Computed properties of BaNi2N2O8 (R-3)

This crystal was derived from BaNi2P2O8 (R-3) by replacing P by N.

VASP relaxed the cell in PBEsol, with PBE PAW potentials (N, O, Ni, Ba_sv_GW), a 520 eV cutoff, Gaussian smearing of 0.02 eV. A copy was also relaxed with the machine-learned potential CHGNet 0.3.0.

Computing times, on virtual CPUs of a shared server
Method | k-points | One run
PBEsol (VASP) | 6×6×6 | 4.2 min on 4 CPUs
CHGNet 0.3.0 | n/a | under 1 s on 1 CPU
One run is the wall time to compute the 13-atom cell from scratch, at fixed geometry with those k-points, plus any analysis of its bands, orbitals and charges, which differs between methods.

In PBEsol, the conduction edge lies off the points of symmetry and was only roughly located, which at times puts the electron mass 10% or more off. Bulk BaNi2N2O8 was computed with one antiparallel order, which can lower its symmetry. At its relaxed geometry under PBEsol, the parallel order ends within 15 meV per magnetic atom, so the true order is left open.

Band gap (eV): PBEsol gives 1.17
Formation energy (eV/atom): PBEsol gives −0.765
Volume per atom (Å³): PBEsol gives 10.46, CHGNet 0.3.0 gives 11.37
Harmonic-mean electron mass (m_e): PBEsol gives 6.591

In PBEsol the gap is direct; the valence edge is mainly Ni d and O p; the conduction edge is mainly Ni d.

At 0 K, CHGNet 0.3.0 finds it unstable, with imaginary vibration at the zone centre (down to 161i cm⁻¹).

data_BaNi2N2O8
_symmetry_space_group_name_H-M 'R-3'
_symmetry_Int_Tables_number 148
_cell_length_a 4.582
_cell_length_b 4.582
_cell_length_c 22.426
_cell_angle_alpha 90
_cell_angle_beta 90
_cell_angle_gamma 120
loop_
_atom_site_label
_atom_site_fract_x
_atom_site_fract_y
_atom_site_fract_z
O1 0 0 0.3671
O2 0.04 0.3613 0.1112
N1 0 0 0.4254
Ni1 0 0 0.1703
Ba1 0 0 0

Ni has 6 O at 2.02 to 2.06 Å; N has 4 O at 1.31 to 1.44 Å.